Relaxed structures: Sc6Rh5Ge

One point defect at a time was put into Sc6Rh5Ge: Rh vacancy (site 1 of 3); Rh vacancy (site 3 of 3); Ge-on-Rh antisite (site 3 of 3). The perfect cell has 24 atoms. Its lattice was held, and the atoms relaxed.

Sc6Rh5Ge (Immm), relaxed in r2SCAN+D3(BJ):
{"group": "Immm", "cell": {"a": 4.533, "b": 6.437, "c": 13.69}, "sites": [["Ge", "2c", 0, 0, 0.5], ["Rh", "2b", 0, 0.5, 0.5], ["Rh", "4i", 0, 0, 0.1669], ["Rh", "4j", 0, 0.5, 0.1675], ["Sc", "4g", 0, 0.2438, 0], ["Sc", "8l", 0, 0.2525, 0.3313]]}

A neutral Rh vacancy (site 1 of 3) in Sc6Rh5Ge (Immm), 24-atom cell, relaxed in r2SCAN:
{"group": "C2/m", "cell": {"a": 7.916, "b": 13.778, "c": 7.916, "beta": 109.64}, "sites": [["Ge", "4i", 0.2372, 0.5, 0.2442], ["Rh", "2a", 0, 0, 0], ["Rh", "4g", 0, 0.3383, 0], ["Rh", "4h", 0, 0.1691, 0.5], ["Rh", "8j", 0.244, 0.1689, 0.2481], ["Sc", "4i", 0.1265, 0, 0.3742], ["Sc", "4i", 0.133, 0.5, 0.8653], ["Sc", "8j", 0.1222, 0.3328, 0.3786], ["Sc", "8j", 0.1243, 0.1689, 0.8756]]}

A neutral Rh vacancy (site 1 of 3) in Sc6Rh5Ge (Immm), 24-atom cell, relaxed in PBEsol:
{"group": "C2/m", "cell": {"a": 7.858, "b": 13.661, "c": 7.858, "beta": 109.69}, "sites": [["Ge", "4i", 0.2395, 0.5, 0.243], ["Rh", "2a", 0, 0, 0], ["Rh", "4g", 0, 0.3387, 0], ["Rh", "4h", 0, 0.1687, 0.5], ["Rh", "8j", 0.2438, 0.1695, 0.248], ["Sc", "4i", 0.1284, 0, 0.3751], ["Sc", "4i", 0.1317, 0.5, 0.8638], ["Sc", "8j", 0.1221, 0.3332, 0.3786], ["Sc", "8j", 0.1241, 0.169, 0.8759]]}

A neutral Rh vacancy (site 1 of 3) in Sc6Rh5Ge (Immm), 24-atom cell, relaxed in r2SCAN+D3(BJ):
{"group": "C2/m", "cell": {"a": 7.873, "b": 13.69, "c": 7.873, "beta": 109.69}, "sites": [["Ge", "4i", 0.2379, 0, 0.7436], ["Rh", "2d", 0, 0.5, 0.5], ["Rh", "4g", 0, 0.3311, 0], ["Rh", "4h", 0, 0.1615, 0.5], ["Rh", "8j", 0.2442, 0.331, 0.7483], ["Sc", "4i", 0.1275, 0.5, 0.875], ["Sc", "4i", 0.1323, 0, 0.3642], ["Sc", "8j", 0.122, 0.1666, 0.8789], ["Sc", "8j", 0.1243, 0.3312, 0.3755]]}

A neutral Rh vacancy (site 3 of 3) in Sc6Rh5Ge (Immm), 24-atom cell, relaxed in r2SCAN:
23
Lattice="4.5605 6.4699 0 4.5605 -6.4699 0 -2.2803 -3.2349 -6.8889" pbc="T T T"
Ge 0.047 -6.491 -6.852
Ge 4.513 -6.449 -6.852
Rh 4.561 -3.235 -6.884
Rh 2.28 -6.47 -4.607
Rh 2.267 -3.236 -4.628
Sc 0.005 -1.636 -4.555
Rh 2.28 0 -4.58
Sc 4.555 1.636 -4.555
Rh 2.294 3.236 -4.628
Sc 4.565 -4.803 -4.508
Sc 4.556 -1.667 -4.508
Sc 2.305 -4.855 -2.329
Sc 2.303 -1.623 -2.317
Sc 6.816 -1.615 -2.329
Rh -0.008 -0.047 -2.304
Rh 4.568 0.047 -2.304
Sc 2.257 1.623 -2.317
Rh 4.561 3.235 -2.325
Sc 4.564 -4.914 -0.009
Sc 4.557 -1.556 -0.009
Rh 2.28 0 -0.04
Sc 4.557 1.592 -0.016
Sc 4.564 4.878 -0.016

A neutral Rh vacancy (site 3 of 3) in Sc6Rh5Ge (Immm), 24-atom cell, relaxed in PBEsol:
23
Lattice="4.5243 6.4244 0 4.5243 -6.4244 0 -2.2621 -3.2122 -6.8303" pbc="T T T"
Ge 4.491 -6.403 -6.79
Rh 4.524 -3.212 -6.825
Ge 4.558 -0.021 -6.79
Rh 2.262 -6.424 -4.572
Rh 2.245 -3.217 -4.593
Rh 2.28 3.217 -4.593
Sc 4.529 -4.769 -4.469
Sc 4.52 -1.656 -4.469
Sc 0.005 -1.625 -4.516
Rh 2.262 0 -4.542
Sc 4.519 1.625 -4.516
Sc 2.291 -4.819 -2.308
Sc 2.289 -1.614 -2.297
Sc 6.758 -1.605 -2.308
Rh -0.008 -0.055 -2.286
Rh 4.532 0.055 -2.286
Sc 2.235 1.614 -2.297
Rh 4.524 3.212 -2.294
Sc 4.527 -4.87 -0.015
Sc 4.522 -1.555 -0.015
Rh 2.262 0 -0.04
Sc 4.521 1.575 -0.012
Sc 4.527 4.85 -0.012

A neutral Rh vacancy (site 3 of 3) in Sc6Rh5Ge (Immm), 24-atom cell, relaxed in r2SCAN+D3(BJ):
23
Lattice="4.5334 6.4369 0 4.5334 -6.4369 0 -2.2667 -3.2185 -6.8448" pbc="T T T"
Ge 0.043 -6.459 -6.806
Ge 4.491 -6.415 -6.806
Rh 4.533 -3.218 -6.841
Rh 2.267 -6.437 -4.581
Rh 2.253 -3.221 -4.598
Rh 2.267 0 -4.554
Rh 2.281 3.221 -4.598
Sc 4.538 -4.775 -4.476
Sc 4.529 -1.662 -4.476
Sc 0.005 -1.627 -4.526
Sc 4.528 1.627 -4.526
Sc 2.298 -4.826 -2.312
Sc 2.297 -1.62 -2.3
Sc 6.769 -1.611 -2.312
Rh -0.007 -0.046 -2.29
Rh 4.54 0.046 -2.29
Sc 2.237 1.62 -2.3
Rh 4.533 3.218 -2.305
Sc 4.537 -4.881 -0.016
Sc 4.53 -1.556 -0.016
Rh 2.267 0 -0.04
Sc 4.53 1.583 -0.016
Sc 4.537 4.854 -0.016

A neutral Ge-on-Rh antisite (site 3 of 3) in Sc6Rh5Ge (Immm), 24-atom cell, relaxed in r2SCAN:
24
Lattice="4.5605 6.4699 0 4.5605 -6.4699 0 -2.2803 -3.2349 -6.8889" pbc="T T T"
Sc 2.279 -8.088 -6.879
Sc 2.281 -4.851 -6.879
Rh 0 -3.235 -6.865
Rh 4.561 -3.235 -6.887
Sc 2.285 -1.718 -6.888
Ge 0.092 -0.026 -6.864
Ge 4.469 0.026 -6.864
Sc 2.276 1.718 -6.888
Rh 2.28 -6.47 -4.578
Sc 4.556 -4.881 -4.613
Rh 2.309 -3.249 -4.572
Rh 6.812 -3.221 -4.572
Sc 4.565 -1.588 -4.613
Rh 2.28 0 -4.627
Sc -0.001 -1.655 -4.547
Sc 4.562 1.655 -4.547
Ge 4.561 -3.235 -2.398
Rh 4.565 -6.444 -2.31
Sc 2.249 -4.886 -2.309
Sc 2.25 -1.578 -2.321
Sc 6.872 -1.584 -2.309
Rh 4.556 -0.026 -2.31
Sc 2.31 1.578 -2.321
Rh 4.561 3.235 -2.261

A neutral Ge-on-Rh antisite (site 3 of 3) in Sc6Rh5Ge (Immm), 24-atom cell, relaxed in PBEsol:
24
Lattice="4.5243 6.4244 0 4.5243 -6.4244 0 -2.2621 -3.2122 -6.8303" pbc="T T T"
Sc 2.261 -8.039 -6.82
Sc 2.263 -4.81 -6.82
Rh 0 -3.212 -6.808
Rh 4.524 -3.212 -6.829
Sc 2.266 -1.7 -6.83
Ge 0.082 -0.023 -6.806
Ge 4.443 0.023 -6.806
Sc 2.258 1.7 -6.83
Sc 4.521 -4.843 -4.571
Sc 4.527 -1.581 -4.571
Rh 2.262 0 -4.587
Rh 2.262 -6.424 -4.547
Rh 2.288 -3.225 -4.533
Rh 6.76 -3.2 -4.533
Sc 0 -1.643 -4.51
Sc 4.524 1.643 -4.51
Ge 4.524 -3.212 -2.363
Rh 4.528 -6.395 -2.293
Sc 2.23 -4.852 -2.292
Sc 2.232 -1.567 -2.302
Sc 6.818 -1.572 -2.292
Rh 4.52 -0.029 -2.293
Sc 2.293 1.567 -2.302
Rh 4.524 3.212 -2.24

A neutral Ge-on-Rh antisite (site 3 of 3) in Sc6Rh5Ge (Immm), 24-atom cell, relaxed in r2SCAN+D3(BJ):
24
Lattice="4.5334 6.4369 0 4.5334 -6.4369 0 -2.2667 -3.2185 -6.8448" pbc="T T T"
Sc 2.266 -8.043 -6.838
Sc 2.268 -4.831 -6.838
Rh 0 -3.218 -6.82
Rh 4.533 -3.218 -6.843
Ge 0.092 -0.026 -6.82
Ge 4.441 0.026 -6.82
Rh 2.267 -6.437 -4.55
Sc 4.528 -4.857 -4.584
Sc 4.538 -1.58 -4.584
Rh 2.267 0 -4.601
Rh 2.295 -3.232 -4.541
Rh 6.771 -3.205 -4.541
Sc -0.002 -1.646 -4.519
Sc 4.535 1.646 -4.519
Ge 4.533 -3.218 -2.383
Rh 4.539 -6.409 -2.296
Sc 2.237 -4.859 -2.292
Sc 2.238 -1.572 -2.304
Sc 6.829 -1.578 -2.292
Rh 4.528 -0.028 -2.296
Sc 2.295 1.572 -2.304
Rh 4.533 3.218 -2.242
Sc 4.538 1.509 0.001
Sc 4.529 4.928 0.001
